Relaxed structures: ZrPtSi

The Si and Zr atoms of ZrPtSi were arranged in different patterns on the sites that they share. All patterns used one cell of 12 atoms with 8 of these sites, and the atoms and the lattice relaxed.

ZrPtSi (P42/mmc), relaxed in PBEsol (GPAW):
{"group": "P4_2/mmc", "cell": {"a": 4.196, "c": 6.499}, "sites": [["Pt", "2c", 0, 0.5, 0], ["Si", "2e", 0, 0, 0.25], ["Zr", "2f", 0.5, 0.5, 0.25]]}

ZrPtSi (P4/nmm), relaxed in PBEsol (GPAW):
{"group": "P4/nmm", "origin": 2, "cell": {"a": 4.435, "c": 5.85}, "sites": [["Pt", "2c", 0.25, 0.25, 0.2728], ["Si", "2b", 0.25, 0.75, 0.5], ["Zr", "2a", 0.25, 0.75, 0]]}
